Relaxed structures: InGa3As3Sb

In InGa3As3Sb, one Ga atom in 12 (next to 1 As and 3 Sb) was replaced by Al, Si or Ge. All runs used one cell of 32 atoms, in which the atoms and the lattice relaxed.

InGa3As3Sb (P3m1), relaxed in r2SCAN:
{"group": "P3m1", "cell": {"a": 4.16, "c": 13.741}, "sites": [["As", "1b", "1/3", "2/3", 0.303], ["As", "1c", "2/3", "1/3", 0.0666], ["As", "1c", "2/3", "1/3", 0.5674], ["Ga", "1b", "1/3", "2/3", 0.0104], ["Ga", "1c", "2/3", "1/3", 0.2468], ["Ga", "1c", "2/3", "1/3", 0.7454], ["In", "1b", "1/3", "2/3", 0.4957], ["Sb", "1b", "1/3", "2/3", 0.8167]]}

Al substituting for Ga (next to 1 As and 3 Sb) in InGa3As3Sb (P3m1), 1 in 12, relaxed in r2SCAN:
{"group": "P3m1", "cell": {"a": 8.323, "c": 13.747}, "sites": [["Al", "1a", 0, 0, 0.257], ["As", "1a", 0, 0, 0.4344], ["As", "1a", 0, 0, 0.9332], ["As", "1b", "1/3", "2/3", 0.6967], ["As", "3d", 0.0002, 0.5001, 0.9334], ["As", "3d", 0.3336, 0.1668, 0.6971], ["As", "3d", 0.5, 0.0001, 0.4323], ["Ga", "1a", 0, 0, 0.7531], ["Ga", "1b", "1/3", "2/3", 0.9899], ["Ga", "3d", 0.0001, 0.5001, 0.7533], ["Ga", "3d", 0.3335, 0.1668, 0.9893], ["Ga", "3d", 0.5004, 0.0008, 0.254], ["In", "1b", "1/3", "2/3", 0.5039], ["In", "3d", 0.3344, 0.1672, 0.5046], ["Sb", "1b", "1/3", "2/3", 0.1835], ["Sb", "3d", 0.333, 0.1665, 0.1828]]}

Al substituting for Ga (next to 1 As and 3 Sb) in InGa3As3Sb (P3m1), 1 in 12, relaxed in PBEsol:
{"group": "P3m1", "cell": {"a": 8.309, "c": 13.682}, "sites": [["Al", "1a", 0, 0, 0.2574], ["As", "1a", 0, 0, 0.4354], ["As", "1a", 0, 0, 0.9335], ["As", "1b", "1/3", "2/3", 0.6975], ["As", "3d", 0.0003, 0.5002, 0.9337], ["As", "3d", 0.3336, 0.1668, 0.6981], ["As", "3d", 0.5, 0.0001, 0.4328], ["Ga", "1a", 0, 0, 0.7524], ["Ga", "1b", "1/3", "2/3", 0.9882], ["Ga", "3d", 0.0002, 0.5001, 0.7526], ["Ga", "3d", 0.3335, 0.1667, 0.9874], ["Ga", "3d", 0.5004, 0.0009, 0.2544], ["In", "1b", "1/3", "2/3", 0.505], ["In", "3d", 0.3346, 0.1673, 0.5058], ["Sb", "1b", "1/3", "2/3", 0.1827], ["Sb", "3d", 0.3331, 0.1666, 0.1817]]}

Si substituting for Ga (next to 1 As and 3 Sb) in InGa3As3Sb (P3m1), 1 in 12, relaxed in r2SCAN:
{"group": "P3m1", "cell": {"a": 8.338, "c": 13.687}, "sites": [["As", "1a", 0, 0, 0.4273], ["As", "1a", 0, 0, 0.9343], ["As", "1b", "1/3", "2/3", 0.7002], ["As", "3d", 0.0018, 0.5009, 0.4343], ["As", "3d", 0.3323, 0.1661, 0.6975], ["As", "3d", 0.5004, 0.0007, 0.9343], ["Ga", "1a", 0, 0, 0.753], ["Ga", "1b", "1/3", "2/3", 0.9855], ["Ga", "3d", 0.0052, 0.5026, 0.2565], ["Ga", "3d", 0.3329, 0.1665, 0.9873], ["Ga", "3d", 0.5003, 0.0007, 0.7525], ["In", "1b", "1/3", "2/3", 0.5081], ["In", "3d", 0.3337, 0.1669, 0.5042], ["Sb", "1b", "1/3", "2/3", 0.1806], ["Sb", "3d", 0.3353, 0.1677, 0.1837], ["Si", "1a", 0, 0, 0.2517]]}

Si substituting for Ga (next to 1 As and 3 Sb) in InGa3As3Sb (P3m1), 1 in 12, relaxed in PBEsol:
{"group": "P3m1", "cell": {"a": 8.317, "c": 13.632}, "sites": [["As", "1a", 0, 0, 0.4271], ["As", "1a", 0, 0, 0.9347], ["As", "1b", "1/3", "2/3", 0.701], ["As", "3d", 0.0021, 0.501, 0.4349], ["As", "3d", 0.3321, 0.166, 0.6976], ["As", "3d", 0.5005, 0.0011, 0.9344], ["Ga", "1a", 0, 0, 0.753], ["Ga", "1b", "1/3", "2/3", 0.9844], ["Ga", "3d", 0.006, 0.503, 0.2567], ["Ga", "3d", 0.333, 0.1665, 0.9873], ["Ga", "3d", 0.5006, 0.0011, 0.7522], ["In", "1b", "1/3", "2/3", 0.5088], ["In", "3d", 0.3333, 0.1666, 0.5041], ["Sb", "1b", "1/3", "2/3", 0.1796], ["Sb", "3d", 0.3359, 0.1679, 0.1836], ["Si", "1a", 0, 0, 0.2508]]}

Ge substituting for Ga (next to 1 As and 3 Sb) in InGa3As3Sb (P3m1), 1 in 12, relaxed in r2SCAN:
{"group": "P3m1", "cell": {"a": 8.349, "c": 13.723}, "sites": [["As", "1a", 0, 0, 0.4322], ["As", "1a", 0, 0, 0.9343], ["As", "1b", "1/3", "2/3", 0.6992], ["As", "3d", 0.0002, 0.5001, 0.9336], ["As", "3d", 0.0011, 0.5006, 0.4344], ["As", "3d", 0.3328, 0.1664, 0.6981], ["Ga", "1a", 0, 0, 0.753], ["Ga", "1b", "1/3", "2/3", 0.9863], ["Ga", "3d", 0.0047, 0.5024, 0.2569], ["Ga", "3d", 0.3337, 0.1669, 0.9865], ["Ga", "3d", 0.5, 0, 0.7524], ["Ge", "1a", 0, 0, 0.251], ["In", "1b", "1/3", "2/3", 0.5071], ["In", "3d", 0.3343, 0.1672, 0.5052], ["Sb", "1b", "1/3", "2/3", 0.1814], ["Sb", "3d", 0.3416, 0.1708, 0.182]]}

Ge substituting for Ga (next to 1 As and 3 Sb) in InGa3As3Sb (P3m1), 1 in 12, relaxed in PBEsol:
{"group": "P3m1", "cell": {"a": 8.328, "c": 13.668}, "sites": [["As", "1a", 0, 0, 0.4317], ["As", "1a", 0, 0, 0.9347], ["As", "1b", "1/3", "2/3", 0.6998], ["As", "3d", 0.0013, 0.5007, 0.4351], ["As", "3d", 0.3326, 0.1663, 0.6983], ["As", "3d", 0.5, 0.0001, 0.9337], ["Ga", "1a", 0, 0, 0.753], ["Ga", "1b", "1/3", "2/3", 0.9854], ["Ga", "3d", 0.0056, 0.5028, 0.2571], ["Ga", "3d", 0.3338, 0.1669, 0.9863], ["Ga", "3d", 0.5002, 0.0003, 0.7521], ["Ge", "1a", 0, 0, 0.2499], ["In", "1b", "1/3", "2/3", 0.5078], ["In", "3d", 0.3338, 0.1669, 0.5052], ["Sb", "1b", "1/3", "2/3", 0.1806], ["Sb", "3d", 0.3427, 0.1713, 0.1819]]}
